Trigonal Au5Zn from first principles

This crystal was derived from Au5Ga (R32; itself made from Au5Sn by substitution) by replacing Ga by Zn.

VASP relaxed the cell in PBEsol, with PBE PAW potentials (Zn, Au), a 450 eV cutoff, Gaussian smearing of 0.1 eV. A copy was also relaxed with the machine-learned potential PET-OMat-S.

Computing times, on virtual CPUs of a shared server
Method | k-points | One run
PBEsol (VASP) | 8×8×8 | not given
r2SCAN (GPAW) | 8×8×8 | 3.3 min on 4 CPUs
PET-OMat-S | n/a | under 1 s on 1 CPU
One run is the wall time to compute the 6-atom cell from scratch, at fixed geometry with those k-points, plus any analysis of its bands, orbitals and charges, which differs between methods.

The density of states is a broadened average over interpolated bands, and can be 20% or more from the value at the Fermi level itself.

The crystal is trigonal (R32). Its primitive cell in fractional coordinates:
a, b, c = 5.485, 5.485, 5.485 Å; α, β, γ = 53.6°, 53.6°, 53.6°
Zn 0 0 0
Au 0.6662 0.6662 0.6662
Au 0.5 0.1636 0.8364
Au 0.8364 0.5 0.1636
Au 0.1636 0.8364 0.5
Au 0.3338 0.3338 0.3338

Property | Method and value
Formation energy (eV/atom) | PBEsol gives −0.080, PET-OMat-S gives −0.094
Volume per atom (Å³) | PBEsol gives 16.54, PET-OMat-S gives 17.52
Bulk modulus (GPa) | PET-OMat-S gives 124
Density of states at E_F (states/eV per atom) | PBEsol gives 0.28

It has no band gap in PBEsol, and the states at the Fermi level are mainly Au d and Au p.

At 0 K, PET-OMat-S finds no imaginary vibration in a supercell of 48 atoms.